Relaxed structures: SrCaPd2Ga4Si2

In SrCaPd2Ga4Si2, every Ga atom was replaced by Al, Cd, In or Sn. Each began in the structure of SrCaPd2Ga4Si2, and the atoms and the lattice relaxed within its symmetry.

SrCaPd2Ga4Si2 (C2), relaxed in HSEsol:
{"group": "C2", "cell": {"a": 5.907, "b": 10.64, "c": 5.833, "beta": 91.44}, "sites": [["Ca", "2b", 0, 0.5011, 0.5], ["Ga", "2a", 0, 0.6175, 0], ["Ga", "2b", 0, 0.1133, 0.5], ["Ga", "4c", 0.2477, 0.2521, 0.2522], ["Pd", "4c", 0.2449, 0.2624, 0.7456], ["Si", "2a", 0, 0.3858, 0], ["Si", "2b", 0, 0.8838, 0.5], ["Sr", "2a", 0, 0.001, 0]]}

SrCaPd2Al4Si2 (C2), relaxed in PBEsol:
{"group": "C2", "cell": {"a": 5.845, "b": 10.99, "c": 5.818, "beta": 92.69}, "sites": [["Al", "2a", 0, 0.6174, 0], ["Al", "2b", 0, 0.1149, 0.5], ["Al", "4c", 0.2483, 0.2554, 0.2523], ["Ca", "2b", 0, 0.4958, 0.5], ["Pd", "4c", 0.2471, 0.259, 0.747], ["Si", "2a", 0, 0.3891, 0], ["Si", "2b", 0, 0.8883, 0.5], ["Sr", "2a", 0, 0.997, 0]]}

SrCaPd2Al4Si2 (C2), relaxed in HSEsol:
{"group": "C2", "cell": {"a": 5.856, "b": 10.959, "c": 5.817, "beta": 93.11}, "sites": [["Al", "2a", 0, 0.6177, 0], ["Al", "2b", 0, 0.1151, 0.5], ["Al", "4c", 0.2482, 0.2558, 0.2523], ["Ca", "2b", 0, 0.4957, 0.5], ["Pd", "4c", 0.2467, 0.2589, 0.7466], ["Si", "2a", 0, 0.3888, 0], ["Si", "2b", 0, 0.888, 0.5], ["Sr", "2a", 0, 0.9967, 0]]}

SrCaPd2Al4Si2 (C2), relaxed in HSE06:
{"group": "C2", "cell": {"a": 5.915, "b": 11.006, "c": 5.871, "beta": 93.23}, "sites": [["Al", "2a", 0, 0.618, 0], ["Al", "2b", 0, 0.1151, 0.5], ["Al", "4c", 0.2481, 0.2559, 0.2525], ["Ca", "2b", 0, 0.4962, 0.5], ["Pd", "4c", 0.2463, 0.2586, 0.7462], ["Si", "2a", 0, 0.3886, 0], ["Si", "2b", 0, 0.8877, 0.5], ["Sr", "2a", 0, 0.9969, 0]]}

SrCaPd2Cd4Si2 (C2), relaxed in PBEsol:
{"group": "C2", "cell": {"a": 6.061, "b": 11.527, "c": 6.049, "beta": 92.32}, "sites": [["Ca", "2b", 0, 0.5136, 0.5], ["Cd", "2a", 0, 0.3925, 0], ["Cd", "2b", 0, 0.8914, 0.5], ["Cd", "4c", 0.2474, 0.2397, 0.2519], ["Pd", "4c", 0.2491, 0.726, 0.2519], ["Si", "2a", 0, 0.6196, 0], ["Si", "2b", 0, 0.1156, 0.5], ["Sr", "2a", 0, 0.0043, 0]]}

SrCaPd2Cd4Si2 (C2), relaxed in HSEsol:
{"group": "C2", "cell": {"a": 6.049, "b": 11.661, "c": 6.027, "beta": 93.76}, "sites": [["Ca", "2b", 0, 0.5158, 0.5], ["Cd", "2a", 0, 0.3937, 0], ["Cd", "2b", 0, 0.8917, 0.5], ["Cd", "4c", 0.2466, 0.2374, 0.2515], ["Pd", "4c", 0.2496, 0.7268, 0.252], ["Si", "2a", 0, 0.619, 0], ["Si", "2b", 0, 0.1143, 0.5], ["Sr", "2a", 0, 0.0057, 0]]}

SrCaPd2In4Si2 (C2), relaxed in PBEsol:
{"group": "C2", "cell": {"a": 6.115, "b": 11.684, "c": 6.068, "beta": 92.09}, "sites": [["Ca", "2b", 0, 0.4836, 0.5], ["In", "2a", 0, 0.6112, 0], ["In", "2b", 0, 0.1089, 0.5], ["In", "4c", 0.2482, 0.2555, 0.2504], ["Pd", "4c", 0.2454, 0.2762, 0.7476], ["Si", "2a", 0, 0.3882, 0], ["Si", "2b", 0, 0.8859, 0.5], ["Sr", "2a", 0, 0.99, 0]]}

SrCaPd2In4Si2 (C2), relaxed in HSEsol:
{"group": "C2", "cell": {"a": 6.12, "b": 11.635, "c": 6.066, "beta": 92.53}, "sites": [["Ca", "2b", 0, 0.4835, 0.5], ["In", "2a", 0, 0.6117, 0], ["In", "2b", 0, 0.1093, 0.5], ["In", "4c", 0.2483, 0.2556, 0.2503], ["Pd", "4c", 0.2449, 0.2759, 0.7473], ["Si", "2a", 0, 0.3883, 0], ["Si", "2b", 0, 0.886, 0.5], ["Sr", "2a", 0, 0.9896, 0]]}

SrCaPd2In4Si2 (C2), relaxed in HSE06:
{"group": "C2", "cell": {"a": 6.195, "b": 11.753, "c": 6.139, "beta": 92.71}, "sites": [["Ca", "2b", 0, 0.4827, 0.5], ["In", "2a", 0, 0.6117, 0], ["In", "2b", 0, 0.1091, 0.5], ["In", "4c", 0.2481, 0.2556, 0.2503], ["Pd", "4c", 0.2442, 0.2769, 0.7468], ["Si", "2a", 0, 0.3883, 0], ["Si", "2b", 0, 0.8858, 0.5], ["Sr", "2a", 0, 0.9889, 0]]}

SrCaPd2Sn4Si2 (C2), unstable to distortion according to a learned potential, relaxed in PBEsol:
{"group": "C2", "cell": {"a": 6.647, "b": 10.711, "c": 6.472, "beta": 96.8}, "sites": [["Ca", "2b", 0, 0.4705, 0.5], ["Pd", "4c", 0.223, 0.7424, 0.2554], ["Si", "2a", 0, 0.6091, 0], ["Si", "2b", 0, 0.1625, 0.5], ["Sn", "2a", 0, 0.3653, 0], ["Sn", "2b", 0, 0.9195, 0.5], ["Sn", "4c", 0.2031, 0.7246, 0.734], ["Sr", "2a", 0, 0.0076, 0]]}

SrCaPd2Sn4Si2 (C2), unstable to distortion according to a learned potential, relaxed in HSEsol:
{"group": "C2", "cell": {"a": 6.603, "b": 10.682, "c": 6.477, "beta": 96.59}, "sites": [["Ca", "2b", 0, 0.4743, 0.5], ["Pd", "4c", 0.2218, 0.741, 0.2598], ["Si", "2a", 0, 0.6118, 0], ["Si", "2b", 0, 0.1553, 0.5], ["Sn", "2a", 0, 0.37, 0], ["Sn", "2b", 0, 0.9141, 0.5], ["Sn", "4c", 0.2104, 0.7271, 0.7387], ["Sr", "2a", 0, 0.0069, 0]]}

SrCaPd2Sn4Si2 (C2), unstable to distortion according to a learned potential, relaxed in HSE06:
{"group": "C2", "cell": {"a": 6.666, "b": 10.785, "c": 6.563, "beta": 96.7}, "sites": [["Ca", "2b", 0, 0.4744, 0.5], ["Pd", "4c", 0.222, 0.7397, 0.2612], ["Si", "2a", 0, 0.6137, 0], ["Si", "2b", 0, 0.1542, 0.5], ["Sn", "2a", 0, 0.3721, 0], ["Sn", "2b", 0, 0.9136, 0.5], ["Sn", "4c", 0.2124, 0.7276, 0.7389], ["Sr", "2a", 0, 0.0061, 0]]}

SrCaPd2Sn4Si2 (C2), held on the lattice of SrCaPd2Ga4Si2, relaxed in r2SCAN:
{"group": "C2", "cell": {"a": 5.972, "b": 10.67, "c": 5.896, "beta": 91.19}, "sites": [["Ca", "2b", 0, 0.5018, 0.5], ["Pd", "4c", 0.2331, 0.2703, 0.7449], ["Si", "2a", 0, 0.3949, 0], ["Si", "2b", 0, 0.8711, 0.5], ["Sn", "2a", 0, 0.6184, 0], ["Sn", "2b", 0, 0.0948, 0.5], ["Sn", "4c", 0.229, 0.2582, 0.2516], ["Sr", "2a", 0, 0.9934, 0]]}

SrCaPd2Sn4Si2 (C2), held on the lattice of SrCaPd2Ga4Si2, relaxed in PBEsol:
{"group": "C2", "cell": {"a": 5.918, "b": 10.635, "c": 5.843, "beta": 91.03}, "sites": [["Ca", "2b", 0, 0.5017, 0.5], ["Pd", "4c", 0.2344, 0.2696, 0.7462], ["Si", "2a", 0, 0.3957, 0], ["Si", "2b", 0, 0.871, 0.5], ["Sn", "2a", 0, 0.6182, 0], ["Sn", "2b", 0, 0.0942, 0.5], ["Sn", "4c", 0.2285, 0.2587, 0.2514], ["Sr", "2a", 0, 0.9941, 0]]}

SrCaPd2Sn4Si2 (C2), held on the lattice of SrCaPd2Ga4Si2, relaxed in HSEsol:
{"group": "C2", "cell": {"a": 5.908, "b": 10.64, "c": 5.833, "beta": 91.44}, "sites": [["Ca", "2b", 0, 0.5007, 0.5], ["Pd", "4c", 0.2342, 0.2703, 0.7452], ["Si", "2a", 0, 0.3948, 0], ["Si", "2b", 0, 0.8735, 0.5], ["Sn", "2a", 0, 0.6172, 0], ["Sn", "2b", 0, 0.096, 0.5], ["Sn", "4c", 0.2311, 0.2573, 0.251], ["Sr", "2a", 0, 0.9939, 0]]}

SrCaPd2Sn4Si2 (C2), held on the lattice of SrCaPd2Ga4Si2, relaxed in HSE06:
{"group": "C2", "cell": {"a": 5.976, "b": 10.73, "c": 5.899, "beta": 91.59}, "sites": [["Ca", "2b", 0, 0.5007, 0.5], ["Pd", "4c", 0.2338, 0.271, 0.7448], ["Si", "2a", 0, 0.3947, 0], ["Si", "2b", 0, 0.8731, 0.5], ["Sn", "2a", 0, 0.6175, 0], ["Sn", "2b", 0, 0.0959, 0.5], ["Sn", "4c", 0.2308, 0.2571, 0.2511], ["Sr", "2a", 0, 0.9933, 0]]}
